Relaxed structures: LaZrPd2

Films of LaZrPd2 with (110) faces were cut to different thicknesses. Each has the bulk's composition, and bare surfaces. Indices refer to the conventional cell of the ordered crystal (P4/mmm). The in-plane lattice was held at the bulk's, and all atoms relaxed.

LaZrPd2 (P4/mmm), relaxed in r2SCAN (VASP):
{"group": "P4/mmm", "cell": {"a": 3.386, "c": 7.509}, "sites": [["La", "1a", 0, 0, 0], ["Pd", "2h", 0.5, 0.5, 0.3024], ["Zr", "1b", 0, 0, 0.5]]}

LaZrPd2 (P4/mmm), relaxed in PBEsol (Quantum ESPRESSO):
{"group": "P4/mmm", "cell": {"a": 3.353, "c": 7.392}, "sites": [["La", "1a", 0, 0, 0], ["Pd", "2h", 0.5, 0.5, 0.3], ["Zr", "1b", 0, 0, 0.5]]}

The (110) surface of LaZrPd2 (P4/mmm), 4.7 Å film, relaxed in r2SCAN (VASP):
8
Lattice="7.5082 0 0 0 4.7881 0 0 0 15.3706" pbc="T T F"
La 0 2.394 6.271
Zr 3.754 2.394 6.515
Pd 2.143 0 6.819
Pd 5.365 0 6.819
Pd 2.143 2.394 8.552
Pd 5.365 2.394 8.552
Zr 3.754 0 8.856
La 0 0 9.1

The (110) surface of LaZrPd2 (P4/mmm), 4.7 Å film, relaxed in PBEsol (Quantum ESPRESSO):
8
Lattice="7.3924 0 0 0 4.7421 0 0 0 15.3706" pbc="T T F"
La 0 2.371 6.272
Zr 3.696 2.371 6.51
Pd 2.095 0 6.826
Pd 5.298 0 6.826
Pd 2.095 2.371 8.544
Pd 5.298 2.371 8.544
Zr 3.696 0 8.86
La 0 0 9.098

The (110) surface of LaZrPd2 (P4/mmm), 7.1 Å film, relaxed in r2SCAN (VASP):
12
Lattice="7.5082 0 0 0 4.7881 0 0 0 17.7413" pbc="T T F"
La 0 2.394 6.151
Zr 3.754 2.394 6.526
Pd 2.162 0 6.713
Pd 5.347 0 6.713
La 0 0 8.871
Zr 3.754 0 8.871
Pd 2.293 2.394 8.871
Pd 5.215 2.394 8.871
Pd 2.162 0 11.028
Pd 5.347 0 11.028
Zr 3.754 2.394 11.216
La 0 2.394 11.591

The (110) surface of LaZrPd2 (P4/mmm), 7.1 Å film, relaxed in PBEsol (Quantum ESPRESSO):
12
Lattice="7.3924 0 0 0 4.7421 0 0 0 17.7413" pbc="T T F"
La 0 2.371 6.207
Zr 3.696 2.371 6.535
Pd 2.119 0 6.725
Pd 5.273 0 6.725
La 0 0 8.871
Zr 3.696 0 8.871
Pd 2.246 2.371 8.871
Pd 5.146 2.371 8.871
Pd 2.119 0 11.016
Pd 5.273 0 11.016
Zr 3.696 2.371 11.206
La 0 2.371 11.534

The (110) surface of LaZrPd2 (P4/mmm), 9.5 Å film, relaxed in r2SCAN (VASP):
16
Lattice="7.5082 0 0 0 4.7881 0 0 0 20.1119" pbc="T T F"
La 0 2.394 6.242
Zr 3.754 2.394 6.444
Pd 2.178 0 6.728
Pd 5.33 0 6.728
Pd 2.276 2.394 8.636
Pd 5.232 2.394 8.636
Zr 3.754 0 8.908
La 0 0 9.012
La 0 2.394 11.1
Zr 3.754 2.394 11.204
Pd 2.276 0 11.476
Pd 5.232 0 11.476
Pd 2.178 2.394 13.384
Pd 5.33 2.394 13.384
Zr 3.754 0 13.668
La 0 0 13.87

The (110) surface of LaZrPd2 (P4/mmm), 9.5 Å film, relaxed in PBEsol (Quantum ESPRESSO):
16
Lattice="7.3924 0 0 0 4.7421 0 0 0 20.1119" pbc="T T F"
La 0 2.371 6.283
Zr 3.696 2.371 6.449
Pd 2.135 0 6.749
Pd 5.258 0 6.749
Pd 2.223 2.371 8.623
Pd 5.17 2.371 8.623
Zr 3.696 0 8.918
La 0 0 9.058
La 0 2.371 11.054
Zr 3.696 2.371 11.194
Pd 2.223 0 11.489
Pd 5.17 0 11.489
Pd 2.135 2.371 13.363
Pd 5.258 2.371 13.363
Zr 3.696 0 13.663
La 0 0 13.829
